Relaxed structures: Ni3Al

In Ni3Al, a fraction x of the Ni atoms was replaced by Co. Every composition used one cell of 8 atoms with 6 of these sites, and the atoms and the lattice relaxed.

Ni3Al (Pm-3m), spin-polarized, relaxed in OFR2 (VASP):
{"group": "Pm-3m", "cell": {"a": 3.517}, "sites": [["Al", "1a", 0, 0, 0], ["Ni", "3c", 0, 0.5, 0.5]]}

CoNi5Al2 (I4/mmm), spin-polarized, relaxed in r2SCAN+rVV10 (our DFT code):
{"group": "I4/mmm", "cell": {"a": 5.029, "c": 6.939}, "sites": [["Al", "4c", 0, 0.5, 0], ["Co", "2b", 0, 0, 0.5], ["Ni", "2a", 0, 0, 0], ["Ni", "8f", 0.25, 0.25, 0.25]]}

Co2NiAl (P4/mmm), spin-polarized, relaxed in OFR2 (VASP):
{"group": "P4/mmm", "cell": {"a": 3.429, "c": 3.745}, "sites": [["Al", "1a", 0, 0, 0], ["Co", "2e", 0, 0.5, 0.5], ["Ni", "1c", 0.5, 0.5, 0]]}

Co5NiAl2 (I4/mmm), spin-polarized, relaxed in PBEsol (our DFT code):
{"group": "I4/mmm", "cell": {"a": 4.93, "c": 7.224}, "sites": [["Al", "4c", 0, 0.5, 0], ["Co", "2b", 0, 0, 0.5], ["Co", "8f", 0.25, 0.25, 0.25], ["Ni", "2a", 0, 0, 0]]}

Co5NiAl2 (I4/mmm), spin-polarized, relaxed in r2SCAN+rVV10 (our DFT code):
{"group": "I4/mmm", "cell": {"a": 4.944, "c": 7.345}, "sites": [["Al", "4c", 0, 0.5, 0], ["Co", "2b", 0, 0, 0.5], ["Co", "8f", 0.25, 0.25, 0.25], ["Ni", "2a", 0, 0, 0]]}

Co5NiAl2 (I4/mmm), spin-polarized, relaxed in HSE06 (our DFT code):
{"group": "I4/mmm", "cell": {"a": 5.104, "c": 7.273}, "sites": [["Al", "4c", 0, 0.5, 0], ["Co", "2b", 0, 0, 0.5], ["Co", "8f", 0.25, 0.25, 0.25], ["Ni", "2a", 0, 0, 0]]}

Co3Al (Pm-3m), spin-polarized, relaxed in r2SCAN (our DFT code):
{"group": "Pm-3m", "cell": {"a": 3.587}, "sites": [["Al", "1a", 0, 0, 0], ["Co", "3c", 0, 0.5, 0.5]]}

Co3Al (Pm-3m), spin-polarized, relaxed in OFR2 (VASP):
{"group": "Pm-3m", "cell": {"a": 3.534}, "sites": [["Al", "1a", 0, 0, 0], ["Co", "3c", 0, 0.5, 0.5]]}

Co3Al (Pm-3m), spin-polarized, relaxed in r2SCAN+rVV10 (our DFT code):
{"group": "Pm-3m", "cell": {"a": 3.575}, "sites": [["Al", "1a", 0, 0, 0], ["Co", "3c", 0, 0.5, 0.5]]}

Co3Al (Pm-3m), spin-polarized, relaxed in HSE06 (our DFT code):
{"group": "Pm-3m", "cell": {"a": 3.627}, "sites": [["Al", "1a", 0, 0, 0], ["Co", "3c", 0, 0.5, 0.5]]}
